Gd2Ni3Si5 (Ibam)

The starting structure is that of Lu2Co3Si5 (C2/c), with Lu replaced by Gd, and Co replaced by Ni.

VASP relaxed the atoms and the lattice in PBE+U, with PBE PAW potentials (Si, Ni_pv, Gd), a 520 eV cutoff, Gaussian smearing of 0.1 eV, U = 6 eV on Gd f and 5×5×5 k-points along the computed cell's own vectors. The spins are collinear and spin–orbit coupling is left out, so no moment has an orbital part. An atom's moment is the part within a sphere round it, so the atoms' moments needn't add up to the cell's. In a test, a search of spin orders like the one below ended with antiparallel spins for three in four known antiferromagnets, and with parallel ones for seven in eight ferromagnets.

Computing times, on virtual CPUs of a shared server
Method | k-points | Work | Runs | Total CPU time
PBE+U (VASP) | 5×5×5 | 1 cell of 20 atoms, relaxed | 7 | 25 h
A total includes any relaxation, mostly from another method's geometry, and further runs for band edges, spin states, other properties or references, whose cells and meshes can differ.

The PBE+U formation energy is against the pure elements, each relaxed by the same method, and has no fitted corrections. In a test on known compounds, such values lay typically 0.05 eV per atom from measured enthalpies, and over 0.18 in one case of ten. It doesn't show whether the crystal is stable against other compounds.

The crystal is orthorhombic (Ibam). Its 20-atom cell in JSON:
{"lattice_angstrom": [[5.5794, -5.6122, -0.0981], [5.5794, 5.6122, -0.0981], [-2.8034, 0.0, 4.9389]], "species": ["Si", "Si", "Si", "Si", "Si", "Si", "Si", "Si", "Si", "Si", "Ni", "Ni", "Ni", "Ni", "Ni", "Ni", "Gd", "Gd", "Gd", "Gd"], "fractional": [[0.2344, 0.7656, 0.75], [0.7656, 0.2344, 0.25], [0.5, 0.5, 0.75], [0.5, 0.5, 0.25], [0.7656, 0.2344, 0.75], [0.2344, 0.7656, 0.25], [0.9567, 0.7413, 0.849], [0.7413, 0.9567, 0.349], [0.0433, 0.2587, 0.151], [0.2587, 0.0433, 0.651], [0.0, 0.0, 0.25], [0.2544, 0.5221, 0.3882], [0.5221, 0.2544, 0.8882], [0.7456, 0.4779, 0.6118], [0.0, 0.0, 0.75], [0.4779, 0.7456, 0.1118], [0.3938, 0.132, 0.2629], [0.868, 0.6062, 0.2371], [0.6062, 0.868, 0.7371], [0.132, 0.3938, 0.7629]]}

Spin moments in μB, in the same order of atoms:
PBE+U: 0.00 0.00 0.00 0.00 0.00 0.00 0.00 0.00 0.00 0.00 0.00 0.01 −0.01 −0.01 0.00 0.01 6.90 6.90 −6.90 −6.90

Net spin moment of the 20-atom cell: PBE+U gives 0.00 μB
Formation energy: PBE+U gives −0.772 eV/atom
Volume: PBE+U gives 15.31 Å³ per atom

In PBE+U the state given has antiparallel spins that cancel, and no gap or one of under 0.1 eV. Its spins started with sizes of 7 μB on Gd. The crystal was first relaxed from a start with the spin of Gd opposed to those of the 3d metals, and two other patterns of signs were then tried at that geometry. The lower lay 2 meV per atom of Gd below the first state, so it was relaxed in its turn and is the one given. The first had parallel spins, with a net moment of 28.21 μB for this cell. So small a difference leaves the true order open. The relaxation kept the symmetry of the atoms and their starting spins. Any distortions of under 0.02 Å were then averaged out. The crystal started in the space group C2/c and ended in Ibam. That change may belong to this one state at 0 K, and need not be seen in a sample.